Relaxed structures: CuHg2AlS4

In CuHg2AlS4, every S atom was replaced by Se or Te. Each began in the structure of CuHg2AlS4, and the atoms and the lattice relaxed within its symmetry.

CuHg2AlS4 (I-4), relaxed in r2SCAN:
{"group": "I-4", "cell": {"a": 5.649, "c": 10.937}, "sites": [["Al", "2c", 0, 0.5, 0.25], ["Cu", "2a", 0, 0, 0], ["Hg", "2b", 0, 0, 0.5], ["Hg", "2d", 0, 0.5, 0.75], ["S", "8g", 0.2056, 0.2531, 0.1255]]}

CuHg2AlS4 (I-4), relaxed in r2SCAN+D3(BJ)-ATM:
{"group": "I-4", "cell": {"a": 5.629, "c": 10.887}, "sites": [["Al", "2c", 0, 0.5, 0.25], ["Cu", "2a", 0, 0, 0], ["Hg", "2b", 0, 0, 0.5], ["Hg", "2d", 0, 0.5, 0.75], ["S", "8g", 0.2057, 0.2528, 0.1253]]}

CuHg2AlSe4 (I-4), relaxed in r2SCAN+D3(BJ)-ATM:
{"group": "I-4", "cell": {"a": 5.892, "c": 11.485}, "sites": [["Al", "2c", 0, 0.5, 0.25], ["Cu", "2a", 0, 0, 0], ["Hg", "2b", 0, 0, 0.5], ["Hg", "2d", 0, 0.5, 0.75], ["Se", "8g", 0.2098, 0.2509, 0.1243]]}

CuHg2AlTe4 (I-4), relaxed in PBEsol:
{"group": "I-4", "cell": {"a": 6.263, "c": 12.381}, "sites": [["Al", "2c", 0, 0.5, 0.25], ["Cu", "2a", 0, 0, 0], ["Hg", "2b", 0, 0, 0.5], ["Hg", "2d", 0, 0.5, 0.75], ["Te", "8g", 0.2184, 0.2443, 0.1214]]}

CuHg2AlTe4 (I-4), relaxed in r2SCAN+D3(BJ)-ATM:
{"group": "I-4", "cell": {"a": 6.291, "c": 12.4}, "sites": [["Al", "2c", 0, 0.5, 0.25], ["Cu", "2a", 0, 0, 0], ["Hg", "2b", 0, 0, 0.5], ["Hg", "2d", 0, 0.5, 0.75], ["Te", "8g", 0.2173, 0.2462, 0.1222]]}

CuHg2AlSe4 (I-4), held on the lattice of CuHg2AlS4, relaxed in r2SCAN:
{"group": "I-4", "cell": {"a": 5.649, "c": 10.936}, "sites": [["Al", "2c", 0, 0.5, 0.25], ["Cu", "2a", 0, 0, 0], ["Hg", "2b", 0, 0, 0.5], ["Hg", "2d", 0, 0.5, 0.75], ["Se", "8g", 0.2099, 0.249, 0.1236]]}

CuHg2AlSe4 (I-4), held on the lattice of CuHg2AlS4, relaxed in PBEsol:
{"group": "I-4", "cell": {"a": 5.598, "c": 10.896}, "sites": [["Al", "2c", 0, 0.5, 0.25], ["Cu", "2a", 0, 0, 0], ["Hg", "2b", 0, 0, 0.5], ["Hg", "2d", 0, 0.5, 0.75], ["Se", "8g", 0.2111, 0.2474, 0.1229]]}

CuHg2AlSe4 (I-4), held on the lattice of CuHg2AlS4, relaxed in r2SCAN+D3(BJ)-ATM:
{"group": "I-4", "cell": {"a": 5.629, "c": 10.887}, "sites": [["Al", "2c", 0, 0.5, 0.25], ["Cu", "2a", 0, 0, 0], ["Hg", "2b", 0, 0, 0.5], ["Hg", "2d", 0, 0.5, 0.75], ["Se", "8g", 0.2099, 0.2489, 0.1236]]}
